Relaxed structures: Cd3Zn2O5

One point defect at a time was put into Cd3Zn2O5: O vacancy (site 2 of 3); Cd vacancy (site 1 of 2); Cd-on-Zn antisite. The perfect cell has 30 atoms. Its lattice was held, and the atoms relaxed.

A neutral O vacancy (site 2 of 3) in Cd3Zn2O5 (R-3m), 30-atom cell, relaxed in PBEsol:
29
Lattice="-4.7747 2.7567 0 4.7747 2.7567 0 1.5916 -0.9189 -13.1785" pbc="T T T"
Cd -3.182 1.837 -13.163
Cd 0 1.84 -13.159
Cd 3.181 1.837 -13.159
O -0.009 0.005 -11.785
O 1.591 2.747 -11.768
O -1.583 2.762 -11.768
Zn -1.589 0.918 -10.567
Zn 1.59 0.919 -10.566
Zn -0.001 3.677 -10.566
O -3.195 1.844 -9.472
O 0 1.824 -9.46
O 3.195 1.845 -9.46
Cd 0.001 0 -7.97
Cd -1.592 2.756 -7.996
Cd 1.592 2.757 -7.996
O 1.645 0.949 -6.589
O -1.646 0.95 -6.589
O 0 3.614 -6.589
Cd 0 1.721 -5.145
Cd -3.285 1.896 -5.144
Cd 3.285 1.896 -5.145
O -1.591 2.756 -3.714
O 1.593 2.756 -3.714
Zn -1.681 0.971 -2.564
Zn 1.681 0.97 -2.566
Zn 0 3.572 -2.566
O 0.001 1.775 -1.509
O -3.24 1.87 -1.51
O 3.238 1.869 -1.509

A neutral Cd vacancy (site 1 of 2) in Cd3Zn2O5 (R-3m), 30-atom cell, relaxed in PBEsol:
{"group": "C2/m", "cell": {"a": 5.513, "b": 9.549, "c": 13.306, "beta": 97.94}, "sites": [["Cd", "4g", 0, 0.3335, 0], ["Cd", "4i", 0.203, 0, 0.6093], ["Cd", "8j", 0.2034, 0.3337, 0.6079], ["O", "2d", 0, 0.5, 0.5], ["O", "4h", 0, 0.1634, 0.5], ["O", "4i", 0.0919, 0, 0.2759], ["O", "4i", 0.179, 0.5, 0.1152], ["O", "8j", 0.095, 0.3325, 0.2905], ["O", "8j", 0.218, 0.1797, 0.1146], ["Zn", "4i", 0.1147, 0.5, 0.811], ["Zn", "8j", 0.098, 0.1617, 0.8108]]}

A neutral Cd-on-Zn antisite in Cd3Zn2O5 (R-3m), 30-atom cell, relaxed in PBEsol:
30
Lattice="-4.7747 2.7567 0 4.7747 2.7567 0 1.5916 -0.9189 -13.1785" pbc="T T T"
Cd 0.007 1.842 -13.134
Cd 3.176 1.842 -13.134
Cd 1.591 4.586 -13.134
O 0 0.002 -11.698
O -1.593 2.756 -11.698
O 1.593 2.756 -11.734
Zn -1.585 0.923 -10.575
Zn 1.591 0.911 -10.575
Zn -0.007 3.68 -10.575
O 0.006 1.846 -9.442
O 3.18 1.84 -9.442
O 1.588 4.585 -9.442
Cd 0 0 -8.019
Cd -1.591 2.757 -8.019
Cd 1.591 2.757 -8.015
O -1.59 0.92 -6.633
O 1.592 0.917 -6.633
O -0.001 3.676 -6.593
Cd 0 1.844 -5.222
Cd 3.188 1.835 -5.222
Cd 1.587 4.591 -5.222
O 0 0.104 -3.798
O -1.682 2.705 -3.798
O 1.682 2.705 -3.799
Zn -1.591 0.919 -2.588
Zn 1.591 0.919 -2.588
Cd 0 3.676 -2.589
O 0 1.734 -1.377
O -3.093 1.89 -1.377
O 3.093 1.89 -1.376
